Relaxed structures: VO2

The amount of Ru in VO2 was varied, by putting it in place of one V atom in cells of 24 and 12 atoms. In each cell the atoms and the lattice relaxed.

Ru substituting for V in VO2 (Pnma), 12.5% Ru, spin-polarized, relaxed in r2SCAN (doubtful):
24
Lattice="0.0128 2.8413 4.8215 0.0128 -2.8413 4.8215 9.304 0 0.0247" pbc="T T T"
O 4.859 -0.688 1.393
O 2.552 0.71 1.851
V 5.956 0.71 1.95
V 3.391 -0.642 2.885
O 6.848 -0.723 2.971
O 4.521 0.71 3.47
O 9.132 -2.131 3.842
O 9.134 0.71 3.842
O 2.226 -0.649 4.231
O 2.226 2.07 4.231
V 8.003 -0.684 4.365
V 8.003 2.105 4.365
Ru 1.311 -2.131 5.165
O 7.174 -2.131 5.394
V 1.205 0.71 5.43
O 7.098 0.71 5.367
O 0.179 -0.63 5.917
O 0.179 2.051 5.917
O 4.872 -0.732 6.215
O 2.485 0.71 6.678
V 5.901 0.71 6.794
V 3.404 -0.779 7.707
O 6.861 -0.698 7.792
O 4.437 0.71 8.24

Ru substituting for V in VO2 (Pnma), 12.5% Ru, spin-polarized, relaxed in PBEsol:
24
Lattice="0.008 2.8045 4.8137 0.008 -2.8045 4.8137 9.3212 0 0.0153" pbc="T T T"
O 4.884 -0.687 1.379
O 2.57 0.701 1.79
V 5.964 0.701 2
V 3.39 -0.636 2.83
O 6.834 -0.713 3.029
O 4.521 0.701 3.458
O 9.115 -2.103 3.82
O 9.129 0.701 3.821
O 2.208 -0.644 4.153
O 2.208 2.046 4.153
V 8.019 -0.68 4.406
V 8.019 2.083 4.406
Ru 1.308 -2.103 5.125
O 7.195 -2.103 5.446
V 1.218 0.701 5.355
O 7.134 0.701 5.422
O 0.169 -0.631 5.896
O 0.169 2.034 5.896
O 4.892 -0.716 6.193
O 2.509 0.701 6.611
V 5.908 0.701 6.821
V 3.398 -0.766 7.643
O 6.841 -0.689 7.843
O 4.443 0.701 8.219

Ru substituting for V in VO2 (Pnma), 25% Ru, spin-polarized, relaxed in PBEsol (doubtful):
12
Lattice="0 2.786 0 -0.0677 0 4.8134 9.5115 0 -0.1356" pbc="T T T"
Ru 1.269 0.696 0.272
O 7.291 0.696 0.612
O 0.136 2.089 1.076
O 5.012 2.089 1.276
O 2.634 0.696 1.694
V 6.005 0.696 1.96
V 3.415 2.089 2.717
O 6.894 2.089 3
O 4.537 0.696 3.323
O 9.15 0.696 3.708
O 2.244 2.089 4.02
V 8.076 2.089 4.407
